Relaxed structures: ZrRuC

Biaxial strain was applied to ZrRuC in the (11-20) plane. Positive strain is tensile. Indices refer to the conventional cell of the ordered crystal (P-62m). The atoms and the rest of the lattice relaxed, so that the only stress is the imposed one.

ZrRuC (P-62m), -2.4% biaxial strain in the (11-20) plane, relaxed in PBE (VASP):
{"group": "Amm2", "cell": {"a": 3.227, "b": 10.699, "c": 6.471}, "sites": [["C", "2b", 0.5, 0, 0.0066], ["C", "4d", 0, 0.1665, 0.5013], ["Ru", "2a", 0, 0, 0.7606], ["Ru", "4d", 0, 0.1205, 0.1139], ["Zr", "2b", 0.5, 0, 0.4152], ["Zr", "4e", 0.5, 0.2069, 0.7937]]}

ZrRuC (P-62m), -1.2% biaxial strain in the (11-20) plane, relaxed in PBE (VASP):
{"group": "Amm2", "cell": {"a": 3.267, "b": 10.831, "c": 6.394}, "sites": [["C", "2b", 0.5, 0, 0.0035], ["C", "4d", 0, 0.1666, 0.5003], ["Ru", "2a", 0, 0, 0.7609], ["Ru", "4d", 0, 0.1199, 0.117], ["Zr", "2b", 0.5, 0, 0.4142], ["Zr", "4e", 0.5, 0.2067, 0.7934]]}

ZrRuC (P-62m), +1.2% biaxial strain in the (11-20) plane, relaxed in PBE (VASP):
{"group": "Amm2", "cell": {"a": 3.346, "b": 11.094, "c": 6.273}, "sites": [["C", "2b", 0.5, 0, 0.0033], ["C", "4d", 0, 0.1666, 0.4999], ["Ru", "2a", 0, 0, 0.2385], ["Ru", "4d", 0, 0.1189, 0.8788], ["Zr", "2b", 0.5, 0, 0.5872], ["Zr", "4e", 0.5, 0.2068, 0.2068]]}

ZrRuC (P-62m), +2.4% biaxial strain in the (11-20) plane, relaxed in PBE (VASP):
{"group": "Amm2", "cell": {"a": 3.386, "b": 11.225, "c": 6.219}, "sites": [["C", "2b", 0.5, 0, 0.0093], ["C", "4d", 0, 0.1665, 0.499], ["Ru", "2a", 0, 0, 0.238], ["Ru", "4d", 0, 0.1185, 0.8767], ["Zr", "2b", 0.5, 0, 0.5882], ["Zr", "4e", 0.5, 0.2069, 0.2066]]}

ZrRuC (P-62m), +2.4% biaxial strain in the (11-20) plane, other dimensions held, relaxed in PBE (VASP):
{"group": "Amm2", "cell": {"a": 3.386, "b": 11.225, "c": 6.329}, "sites": [["C", "2b", 0.5, 0, 0.0046], ["C", "4d", 0, 0.1665, 0.4998], ["Ru", "2a", 0, 0, 0.2371], ["Ru", "4d", 0, 0.1183, 0.8787], ["Zr", "2b", 0.5, 0, 0.5873], ["Zr", "4e", 0.5, 0.2069, 0.207]]}
